Relaxed structures from a DFT study of interstitial Au in Al2O3 (R-3c)

They can include metastable forms and reference structures, such as a clean host or a free molecule. Learned potentials proposed many of the starting structures, and made any amorphous part.

A periodic cell (Al32AuO48, charge -5), relaxed in r2SCAN:
81
Lattice="-4.7595 -8.2436 0 -9.5189 0 0 -4.7595 -2.7479 -8.6638" pbc="T T T"
O -15.27 -10.841 -8.635
Al -14.243 -8.212 -8.59
Al -11.878 -4.16 -8.557
Al -7.136 -4.099 -8.559
Al -9.575 -8.186 -8.461
O -13.697 -4.354 -7.754
O -8.781 -9.513 -7.71
O -8.805 -6.742 -7.653
O -11.008 -5.636 -7.663
O -6.265 -5.497 -7.667
O -8.742 -4.27 -7.683
O -13.319 -9.567 -7.592
O -11.17 -8.372 -7.56
O -15.917 -8.308 -7.613
O -13.564 -6.805 -7.593
O -6.394 -2.647 -7.589
Al -9.61 -2.727 -7.093
Al -4.656 -2.748 -6.864
Al -7.202 -6.762 -6.812
Al -11.919 -6.931 -6.72
Al -11.882 -9.69 -6.26
Al -14.264 -5.49 -6.319
Au -11.837 -3.308 -6.346
Al -9.649 -5.285 -6.157
Al -16.565 -9.341 -6.007
O -7.921 -7.887 -5.52
O -15.199 -6.85 -5.454
O -7.805 -5.491 -5.51
O -5.481 -4.031 -5.469
O -10.216 -9.711 -5.399
O -12.606 -8.254 -5.393
O -10.481 -6.926 -5.42
O -12.742 -5.881 -5.357
O -8.052 -2.783 -5.418
O -14.902 -9.598 -5.33
Al -14.252 -8.196 -4.554
Al -7.07 -4.075 -4.579
Al -9.497 -8.215 -4.469
O -9.961 -4.617 -4.538
O -3.032 -1.78 -4.499
Al -11.865 -4.402 -4.364
Al -7.122 -6.776 -4.182
Al -9.514 -2.804 -4.162
Al -4.621 -2.68 -4.183
Al -11.956 -6.995 -4.098
O -8.735 -6.848 -3.422
O -6.259 -8.199 -3.284
O -6.339 -5.383 -3.289
O -6.32 -2.854 -3.339
O -11.079 -8.233 -3.2
O -13.603 -7.031 -3.239
O -3.866 -4.106 -3.21
O -8.8 -1.29 -3.236
O -11.441 -5.573 -3.084
O -8.391 -4.026 -3.138
O -11.047 -2.981 -3.101
O -4.289 -1.04 -2.949
Al -9.587 -5.412 -2.795
Al -2.511 -1.424 -2.761
Al -7.136 -1.449 -2.473
Al -4.744 -5.519 -2.402
Al -14.328 -8.278 -1.945
Al -7.099 -4.132 -1.912
Al -11.905 -4.136 -1.844
Al -9.663 -8.225 -1.598
O -10.091 -6.468 -1.355
O -5.771 -1.682 -1.207
O -12.687 -8.368 -1.101
O -5.526 -6.772 -1.145
O -12.844 -5.504 -1.054
O -5.468 -4.276 -1.112
O -10.253 -4.173 -1.091
O -7.91 -2.664 -1.128
O -3.143 -2.636 -1.146
O -10.482 -1.357 -1.131
O -7.892 -8.289 -1.02
O -7.913 -5.436 -1.013
Al -9.559 -2.739 -0.323
Al -7.127 -6.848 -0.234
Al -4.75 -2.793 -0.233
Al -11.952 -6.928 -0.069

A periodic cell (Al32AuO48, charge -5, atomic moments summing to 1.3 μB), relaxed in r2SCAN:
81
Lattice="-4.7595 -8.2436 0 -9.5189 0 0 -4.7595 -2.7479 -8.6638" pbc="T T T"
Al -14.257 -8.256 -8.594
Al -11.976 -4.331 -8.587
O -15.197 -10.669 -8.544
Al -9.545 -8.224 -8.471
Al -7.113 -4.109 -8.519
O -8.732 -9.596 -7.767
O -11.026 -5.799 -7.809
O -13.785 -4.375 -7.784
O -15.911 -8.327 -7.657
O -8.781 -6.788 -7.672
O -6.297 -5.543 -7.666
O -8.723 -4.295 -7.696
O -13.251 -9.551 -7.559
O -13.588 -6.818 -7.611
O -6.367 -2.661 -7.568
O -11.113 -8.406 -7.545
Al -9.49 -2.731 -7.067
Al -4.59 -2.789 -6.871
Al -11.932 -6.943 -6.759
Al -7.196 -6.869 -6.82
Au -11.654 -3.444 -6.473
Al -14.301 -5.506 -6.339
Al -11.826 -9.662 -6.247
Al -9.653 -5.279 -6.153
Al -16.621 -9.527 -5.797
O -7.926 -7.99 -5.466
O -15.219 -6.863 -5.457
O -7.802 -5.52 -5.529
O -5.432 -3.991 -5.454
O -10.19 -9.681 -5.357
O -12.614 -8.208 -5.418
O -10.495 -6.868 -5.446
O -12.763 -5.809 -5.407
O -8.03 -2.767 -5.429
O -14.915 -9.602 -5.264
Al -14.247 -8.173 -4.561
O -9.969 -4.537 -4.562
Al -7.067 -4.09 -4.595
Al -9.562 -8.136 -4.439
Al -11.864 -4.153 -4.334
O -3.062 -2.003 -4.339
Al -7.131 -6.789 -4.183
Al -11.978 -6.894 -4.138
Al -9.476 -2.769 -4.133
Al -4.725 -2.612 -4.058
O -8.746 -6.784 -3.466
O -11.118 -8.181 -3.269
O -6.288 -8.203 -3.265
O -13.618 -7.005 -3.266
O -6.342 -5.373 -3.313
O -6.358 -2.821 -3.306
O -3.89 -4.083 -3.228
O -8.381 -4.033 -3.151
O -8.795 -1.261 -3.237
O -11.467 -5.483 -3.136
O -10.992 -2.966 -3.045
O -4.303 -0.942 -2.939
Al -9.62 -5.375 -2.841
Al -2.526 -1.414 -2.644
Al -7.143 -1.368 -2.475
Al -4.746 -5.507 -2.426
Al -14.33 -8.273 -1.948
Al -7.108 -4.146 -1.907
Al -11.908 -4.147 -1.831
Al -9.654 -8.205 -1.515
O -10.098 -6.462 -1.44
O -5.523 -6.773 -1.155
O -5.449 -4.285 -1.158
O -7.959 -2.681 -1.165
O -3.156 -2.63 -1.167
O -5.785 -1.607 -1.164
O -12.664 -8.379 -1.131
O -12.844 -5.52 -1.084
O -10.264 -4.208 -1.1
O -10.503 -1.358 -1.137
O -7.88 -8.295 -0.991
O -7.902 -5.446 -0.992
Al -9.611 -2.78 -0.337
Al -7.099 -6.849 -0.213
Al -4.76 -2.814 -0.232
Al -11.93 -6.909 -0.112

A periodic cell (Al76AuO114, charge +3, atomic moments summing to 1.9 μB), relaxed in r2SCAN:
191
Lattice="7.1392 9.6176 4.3319 11.8987 -1.3739 -4.3319 -4.7595 10.9915 -4.3319" pbc="T T T"
O 7.87 8.146 -7.596
O 5.499 9.743 -7.597
O 8.101 10.993 -7.6
Al 7.135 9.61 -6.74
Al 9.529 13.741 -6.36
Al 7.121 6.888 -6.264
Al 4.762 10.985 -6.263
Al 9.503 10.953 -6.227
O 10.833 5.724 -5.463
O 8.809 4.238 -5.404
O 6.223 5.496 -5.425
O 4.045 6.772 -5.431
O 8.735 6.794 -5.411
O 1.65 8.366 -5.409
O 6.4 8.37 -5.426
O 11.163 8.398 -5.436
O 3.836 9.625 -5.425
O 8.586 9.614 -5.421
O 1.655 10.894 -5.424
O 6.419 10.891 -5.435
O 11.165 10.922 -5.444
O 4.043 12.481 -5.422
O 6.246 13.745 -5.431
O 8.815 12.443 -5.339
O 11.008 13.78 -5.35
O 8.756 15.008 -5.333
Au 11.835 4.155 -4.657
Al 7.145 4.119 -4.585
Al -0.006 8.26 -4.594
Al 4.76 8.255 -4.586
Al 9.513 8.255 -4.576
Al 2.406 12.358 -4.585
Al 7.122 12.357 -4.556
Al 11.925 12.366 -4.559
Al 9.517 16.524 -4.55
Al 11.84 1.277 -4.097
Al 4.792 5.514 -4.133
Al 9.455 5.555 -4.089
Al -2.383 9.613 -4.106
Al 2.384 9.63 -4.107
Al 7.131 9.619 -4.093
Al 11.893 9.623 -4.099
Al 4.755 13.755 -4.082
Al 11.906 17.87 -4.093
Al 9.516 13.748 -3.903
O 3.115 5.407 -3.364
O 8.071 0.005 -3.26
O 10.246 1.275 -3.252
O 7.838 5.394 -3.253
O 5.483 6.989 -3.251
O -1.458 8.267 -3.287
O 3.305 8.258 -3.257
O 12.821 8.252 -3.264
O 0.736 9.513 -3.253
O 5.484 9.514 -3.258
O 10.244 9.515 -3.269
O -1.641 11.146 -3.264
O 3.107 11.11 -3.265
O 7.855 11.104 -3.254
O 12.628 11.104 -3.265
O 0.934 12.361 -3.253
O 5.675 12.374 -3.26
O 3.099 13.635 -3.264
O 12.642 13.628 -3.259
O -1.626 13.77 -3.274
O 5.484 15.237 -3.255
O 15 15.235 -3.259
O 12.823 16.496 -3.266
O 10.256 17.762 -3.255
O 12.812 2.705 -3.234
O 7.858 2.861 -3.25
O 5.661 4.129 -3.243
O 0.732 6.957 -3.216
O 10.242 7.001 -3.244
O 8.055 8.256 -3.248
O 10.452 12.362 -3.226
O 7.85 13.633 -3.219
O 10.254 15.248 -3.223
O 8.062 16.508 -3.243
O 10.351 4.196 -3.12
O 12.712 5.439 -3.126
Al 4.805 2.708 -2.452
Al 2.418 6.893 -2.453
Al 9.489 2.731 -2.381
Al -2.409 6.9 -2.44
Al 7.135 6.889 -2.415
Al 11.883 6.933 -2.376
Al 0.009 11.007 -2.407
Al 4.751 10.997 -2.425
Al 9.511 10.975 -2.425
Al 14.273 10.984 -2.421
Al 2.396 15.119 -2.409
Al 7.121 15.14 -2.41
Al 11.923 15.122 -2.425
Al 9.524 19.249 -2.417
Al 2.409 4.099 -2.335
Al 0.005 8.307 -1.969
Al 16.605 12.358 -1.963
Al 4.773 -0.006 -1.94
Al 7.153 4.134 -1.943
Al 4.77 8.266 -1.94
Al 9.509 8.25 -1.929
Al 14.28 8.257 -1.925
Al 2.385 12.371 -1.934
Al 7.112 12.363 -1.929
Al 11.92 12.351 -1.933
Al 0.055 16.5 -1.892
Al 4.755 16.501 -1.924
Al 9.528 16.521 -1.924
Al 11.864 4.197 -1.846
O -0.795 3.791 -1.158
O 1.878 5.456 -1.164
O 4.046 1.514 -1.086
O 1.602 2.828 -1.07
O 6.208 2.766 -1.091
O 8.785 4.012 -1.071
O 3.955 4.054 -1.07
O 6.43 5.612 -1.095
O 15.908 5.592 -1.109
O 11.159 5.654 -1.053
O 3.85 6.881 -1.071
O 8.592 6.879 -1.085
O 13.357 6.896 -1.071
O 1.643 8.086 -1.073
O 6.404 8.131 -1.081
O 15.934 8.128 -1.09
O 11.162 8.153 -1.083
O 4.015 9.73 -1.096
O 8.784 9.733 -1.091
O 13.549 9.733 -1.095
O 1.451 11 -1.096
O 6.209 10.988 -1.094
O 10.98 10.983 -1.1
O 15.728 10.979 -1.1
O 8.785 12.247 -1.122
O 4.022 12.253 -1.109
O 13.556 12.255 -1.088
O 1.65 13.861 -1.104
O 6.4 13.862 -1.09
O 11.193 13.855 -1.135
O 3.842 15.119 -1.087
O 8.585 15.136 -1.116
O 1.672 16.382 -1.088
O 6.407 16.386 -1.079
O 4.03 17.985 -1.091
O 6.219 19.258 -1.087
Al 9.528 13.751 -0.453
Al 2.409 1.289 -0.269
Al 4.845 5.553 -0.264
Al 7.132 9.62 -0.259
Al 11.906 9.622 -0.253
Al 16.643 9.607 -0.259
Al 4.749 13.732 -0.267
Al 9.506 5.513 -0.231
Al 2.371 9.646 -0.249
Al 2.389 17.87 -0.244
Al 2.422 4.104 -0.014
Al 4.859 2.722 0.24
Al 7.158 6.888 0.238
Al 4.74 10.977 0.209
Al 9.529 10.967 0.199
Al 14.289 10.988 0.222
Al 2.386 15.119 0.233
Al 7.115 15.126 0.222
Al 11.894 6.889 0.26
Al 2.406 6.976 0.262
O 5.45 12.46 1.028
O 10.304 12.458 0.992
O 8.039 13.705 1.01
O 5.473 4.257 1.068
O 3.185 5.417 1.053
O 8.054 5.509 1.082
O 5.46 6.749 1.078
O 10.244 6.768 1.09
O 3.13 8.384 1.088
O 7.871 8.365 1.075
O 12.631 8.364 1.084
O 5.688 9.623 1.071
O 10.448 9.629 1.082
O 3.102 10.882 1.068
O 7.891 10.892 1.078
O 12.645 10.868 1.07
O 3.293 13.742 1.071
O 5.492 15.002 1.107
Al 7.069 12.328 1.826
Al 9.529 8.248 1.912
Al 4.768 8.262 1.93
Al 7.143 9.587 2.384
O 6.211 8.23 3.232
O 8.791 9.503 3.228
O 6.449 11.06 3.243

A periodic cell (Al76AuO114, charge +1), relaxed in r2SCAN:
191
Lattice="7.1392 9.6176 4.3319 11.8987 -1.3739 -4.3319 -4.7595 10.9915 -4.3319" pbc="T T T"
O 7.851 8.152 -7.606
O 5.48 9.72 -7.579
O 8.089 11.001 -7.584
Al 7.124 9.612 -6.738
Al 7.089 6.891 -6.256
Al 4.752 10.985 -6.255
Al 9.507 13.723 -6.344
Al 9.493 10.949 -6.216
O 8.785 4.242 -5.41
O 6.203 5.487 -5.419
O 10.748 5.905 -5.424
O 4.036 6.769 -5.422
O 8.654 6.818 -5.405
O 1.643 8.367 -5.405
O 6.376 8.376 -5.422
O 11.157 8.434 -5.43
O 3.826 9.623 -5.412
O 8.578 9.605 -5.413
O 1.648 10.891 -5.412
O 6.411 10.884 -5.42
O 11.162 10.932 -5.437
O 4.031 12.472 -5.409
O 6.242 13.731 -5.419
O 8.818 12.421 -5.302
O 11.004 13.765 -5.339
O 8.755 14.987 -5.314
Al 7.152 4.125 -4.57
Al 9.5 8.212 -4.575
Al -0.016 8.253 -4.582
Al 4.749 8.254 -4.574
Al 2.4 12.357 -4.573
Al 7.112 12.363 -4.553
Al 9.493 16.504 -4.558
Al 11.918 12.364 -4.547
Al 11.828 1.341 -4.051
Al 4.791 5.509 -4.125
Al -2.394 9.617 -4.107
Al 2.375 9.624 -4.097
Al 7.131 9.616 -4.088
Al 11.884 9.616 -4.088
Al 4.756 13.749 -4.088
Al 11.89 17.859 -4.092
Al 9.553 5.467 -4.047
Al 9.502 13.746 -3.904
O 3.118 5.4 -3.368
O 8.057 -0.01 -3.253
O 5.491 6.986 -3.253
O 12.815 8.248 -3.254
O -1.468 8.277 -3.306
O 3.307 8.256 -3.252
O 10.238 9.516 -3.259
O -1.651 11.147 -3.257
O 3.1 11.104 -3.252
O 12.622 11.099 -3.252
O -1.638 13.763 -3.267
O 14.985 15.237 -3.256
O 12.807 16.487 -3.256
O 10.227 1.241 -3.219
O 12.818 2.719 -3.173
O 7.85 2.849 -3.237
O 5.658 4.126 -3.232
O 7.854 5.38 -3.245
O 0.749 6.984 -3.244
O 10.227 7.005 -3.217
O 8.046 8.26 -3.233
O 0.728 9.525 -3.243
O 5.481 9.514 -3.247
O 7.848 11.098 -3.237
O 0.924 12.366 -3.246
O 5.668 12.368 -3.245
O 10.447 12.361 -3.209
O 3.097 13.624 -3.246
O 7.845 13.623 -3.197
O 12.637 13.621 -3.248
O 5.479 15.227 -3.24
O 10.248 15.238 -3.21
O 8.058 16.5 -3.227
O 10.249 17.75 -3.243
O 10.349 4.142 -3.101
O 12.713 5.445 -3.102
Al 4.803 2.708 -2.431
Al 9.505 2.75 -2.375
Al -2.43 6.943 -2.394
Al 2.432 6.889 -2.422
Al 7.147 6.874 -2.418
Al 11.893 6.881 -2.381
Al 0 11.016 -2.396
Al 4.746 10.996 -2.409
Al 9.506 10.969 -2.416
Al 14.272 10.979 -2.406
Al 2.391 15.114 -2.401
Al 7.115 15.134 -2.4
Al 11.909 15.111 -2.414
Al 9.515 19.24 -2.41
Al 2.421 4.106 -2.304
Al 11.868 4.164 -2.047
Al 4.767 -0.01 -1.933
Al 7.157 4.127 -1.931
Al 9.516 8.237 -1.928
Al 14.27 8.244 -1.916
Al -0.002 8.322 -1.944
Al 4.782 8.265 -1.929
Al 11.915 12.345 -1.921
Al 2.382 12.369 -1.923
Al 7.108 12.359 -1.917
Al 16.62 12.355 -1.924
Al 0.034 16.486 -1.898
Al 4.749 16.492 -1.925
Al 9.518 16.515 -1.919
O 4.037 1.499 -1.078
O 1.601 2.833 -1.058
O 6.208 2.754 -1.083
O -0.853 3.622 -1.117
O 2.026 5.476 -1.135
O 6.423 5.606 -1.088
O 11.172 5.624 -1.057
O 15.898 5.584 -1.1
O 3.887 6.911 -1.069
O 8.593 6.867 -1.075
O 1.652 8.106 -1.083
O 6.417 8.128 -1.078
O 11.161 8.143 -1.075
O 15.928 8.118 -1.085
O 4.019 9.733 -1.088
O 8.787 9.724 -1.079
O 13.538 9.727 -1.088
O 1.453 11.002 -1.082
O 6.211 10.98 -1.084
O 10.977 10.979 -1.086
O 15.71 10.963 -1.09
O 8.783 12.239 -1.107
O 4.019 12.252 -1.098
O 13.549 12.253 -1.074
O 11.182 13.845 -1.125
O 1.646 13.854 -1.088
O 6.396 13.856 -1.076
O 3.83 15.112 -1.082
O 8.579 15.128 -1.105
O 1.656 16.372 -1.079
O 6.401 16.38 -1.077
O 4.022 17.979 -1.092
O 6.217 19.252 -1.089
O 3.979 4.019 -1.044
O 8.757 3.998 -1.03
O 13.362 6.909 -1.035
Au -0.127 5.54 -0.945
Al 9.52 13.747 -0.428
Al 2.392 1.3 -0.255
Al 4.824 5.557 -0.257
Al 16.661 9.597 -0.251
Al 9.527 5.491 -0.246
Al 2.372 9.632 -0.237
Al 7.134 9.611 -0.248
Al 11.9 9.607 -0.245
Al 4.744 13.732 -0.247
Al 2.381 17.856 -0.237
Al 2.359 4.136 0.017
Al 4.839 2.732 0.243
Al 7.159 6.871 0.239
Al 11.893 6.869 0.245
Al 4.738 10.971 0.222
Al 9.525 10.965 0.21
Al 14.287 10.981 0.234
Al 2.385 15.113 0.245
Al 7.108 15.123 0.25
Al 2.317 6.94 0.275
O 5.45 12.449 1.026
O 10.302 12.454 1.01
O 8.044 13.688 1.024
O 5.479 4.248 1.08
O 3.211 5.413 1.079
O 8.053 5.502 1.092
O 5.467 6.741 1.086
O 10.246 6.758 1.092
O 3.115 8.367 1.085
O 7.872 8.351 1.083
O 12.621 8.357 1.094
O 5.682 9.606 1.073
O 10.442 9.624 1.086
O 3.1 10.874 1.08
O 7.888 10.875 1.088
O 12.638 10.864 1.08
O 3.286 13.731 1.085
O 5.451 15.014 1.081
Al 4.75 8.245 1.927
Al 9.533 8.236 1.915
Al 7.057 12.288 1.87
Al 7.138 9.552 2.4
O 6.198 8.2 3.234
O 8.797 9.495 3.233
O 6.457 10.972 3.274

A periodic cell (Al76AuO114, charge -1), relaxed in r2SCAN:
191
Lattice="7.1392 9.6176 4.3319 11.8987 -1.3739 -4.3319 -4.7595 10.9915 -4.3319" pbc="T T T"
O 7.86 8.142 -7.575
O 5.484 9.734 -7.566
O 8.072 10.961 -7.585
Al 7.134 9.623 -6.731
Al 9.556 13.686 -6.531
Al 4.754 11.005 -6.251
Al 7.124 6.889 -6.245
Al 9.522 10.975 -6.242
O 10.89 5.64 -5.451
O 1.655 8.422 -5.473
O 8.789 4.248 -5.423
O 6.217 5.505 -5.409
O 4.033 6.771 -5.407
O 8.748 6.788 -5.403
O 6.397 8.372 -5.407
O 11.166 8.389 -5.418
O 3.84 9.638 -5.408
O 8.592 9.614 -5.412
O 1.657 10.91 -5.426
O 6.417 10.9 -5.422
O 11.186 10.891 -5.404
O 4.032 12.484 -5.413
O 8.811 14.996 -5.36
O 8.874 12.418 -5.275
O 11.02 13.748 -5.345
O 6.166 13.779 -5.348
Al -0.028 8.295 -4.684
Al 7.145 4.129 -4.569
Al 4.747 8.261 -4.564
Al 9.516 8.253 -4.573
Al 2.399 12.374 -4.571
Al 7.143 12.389 -4.576
Al 9.529 16.498 -4.551
Al 11.925 12.366 -4.549
Al 4.762 5.5 -4.093
Al 9.499 5.528 -4.083
Al -2.395 9.64 -4.096
Al 2.361 9.641 -4.097
Al 7.13 9.626 -4.087
Al 11.901 9.621 -4.095
Al 4.771 13.752 -4.08
Al 11.905 17.872 -4.069
Al 11.856 1.346 -4.04
Al 9.529 13.74 -3.996
O 0.745 7.285 -3.455
O 8.049 0.002 -3.255
O 7.88 2.872 -3.259
O 5.698 4.129 -3.261
O 10.465 4.128 -3.316
O 3.105 5.372 -3.304
O -1.494 8.298 -3.27
O 3.289 8.257 -3.253
O 10.248 9.51 -3.259
O 0.721 9.633 -3.26
O 10.199 1.248 -3.248
O 7.864 5.401 -3.246
O 5.477 6.985 -3.244
O 10.233 7.001 -3.241
O 8.051 8.253 -3.244
O 12.823 8.26 -3.243
O 5.479 9.51 -3.248
O -1.651 11.115 -3.248
O 3.113 11.116 -3.248
O 7.855 11.092 -3.247
O 12.64 11.105 -3.248
O 0.944 12.405 -3.24
O 5.681 12.358 -3.249
O 10.477 12.363 -3.215
O -1.615 13.613 -3.2
O 3.13 13.638 -3.24
O 7.87 13.637 -3.215
O 12.656 13.633 -3.236
O 5.481 15.24 -3.237
O 10.259 15.234 -3.211
O 15.008 15.238 -3.244
O 8.068 16.49 -3.229
O 12.831 16.497 -3.229
O 10.258 17.762 -3.234
O 12.633 5.466 -3.147
O 12.485 2.549 -2.815
Al 2.298 6.883 -2.453
Al 4.797 2.755 -2.397
Al 9.531 2.768 -2.404
Al -2.396 6.917 -2.423
Al 7.127 6.884 -2.398
Al 11.883 6.899 -2.375
Al 4.76 10.996 -2.408
Al 9.517 10.978 -2.429
Al 14.28 10.992 -2.406
Al 0.004 11.055 -2.407
Al 2.404 15.116 -2.402
Al 11.915 15.118 -2.399
Al 9.518 19.253 -2.413
Al 7.115 15.127 -2.333
Al 2.327 4.049 -2.235
O 0.936 5.637 -2.09
Al 11.907 4.121 -1.962
Al -0.002 8.338 -2.013
Al 4.771 0.027 -1.938
Al 7.145 4.137 -1.92
Al 4.735 8.239 -1.922
Al 9.512 8.241 -1.928
Al 14.285 8.261 -1.91
Al 2.396 12.38 -1.923
Al 7.125 12.364 -1.931
Al 11.912 12.352 -1.921
Al 16.619 12.353 -1.946
Al 4.761 16.495 -1.926
Al 9.518 16.517 -1.916
Al 0.067 16.516 -1.85
O 1.438 2.596 -1.184
O 8.821 12.204 -1.163
O 4.046 1.489 -1.076
O 6.267 2.739 -1.091
O -0.802 3.927 -1.097
O 4.161 3.989 -1.1
O 8.789 4.034 -1.095
O 6.421 5.625 -1.077
O 11.167 5.612 -1.067
O 3.813 6.882 -1.07
O 8.6 6.874 -1.081
O 1.626 8.117 -1.077
O 6.404 8.141 -1.093
O 11.168 8.138 -1.086
O 15.933 8.145 -1.072
O 4.017 9.734 -1.084
O 8.792 9.713 -1.092
O 13.547 9.738 -1.083
O 1.466 11.013 -1.074
O 6.212 10.985 -1.085
O 10.992 10.97 -1.097
O 15.717 10.987 -1.086
O 4.037 12.261 -1.084
O 13.555 12.26 -1.082
O 6.403 13.846 -1.109
O 11.185 13.849 -1.108
O 1.669 13.859 -1.07
O 3.848 15.121 -1.069
O 8.6 15.143 -1.054
O 1.689 16.386 -1.052
O 6.39 16.408 -1.112
O 4.03 17.982 -1.086
O 6.208 19.277 -1.113
O 15.971 5.643 -1.012
O 13.372 6.897 -1.045
Al -0.155 5.56 -0.595
Al 9.512 13.703 -0.39
Al 4.806 13.755 -0.255
Al 2.391 1.353 -0.242
Al 4.776 5.53 -0.204
Al 9.53 5.497 -0.234
Al 2.368 9.638 -0.244
Al 7.135 9.61 -0.245
Al 11.903 9.615 -0.242
Al 16.642 9.618 -0.237
Al 2.397 17.878 -0.224
Au 1.93 4.723 -0.119
Al 4.792 2.773 0.24
Al 7.166 6.875 0.241
Al 4.75 10.99 0.232
Al 9.521 10.967 0.211
Al 14.283 11.002 0.242
Al 2.401 15.118 0.247
Al 11.906 6.862 0.252
Al 2.397 6.967 0.376
Al 7.271 15.161 0.482
O 8.065 13.461 0.847
O 10.314 12.441 1.016
O 5.527 4.245 1.104
O 8.074 5.5 1.089
O 5.568 6.807 1.107
O 10.249 6.777 1.076
O 3.134 8.421 1.115
O 7.881 8.35 1.079
O 12.623 8.372 1.075
O 5.681 9.622 1.083
O 10.445 9.626 1.074
O 7.866 10.823 1.056
O 3.107 10.898 1.082
O 12.639 10.888 1.08
O 5.468 12.466 1.07
O 3.31 13.747 1.088
O 5.513 15.021 1.105
O 3.493 5.668 1.303
Al 9.524 8.253 1.915
Al 7.106 12.285 1.9
Al 4.788 8.255 1.951
Al 7.15 9.602 2.405
O 8.794 9.49 3.249
O 6.234 8.255 3.268
O 6.386 11.068 3.252
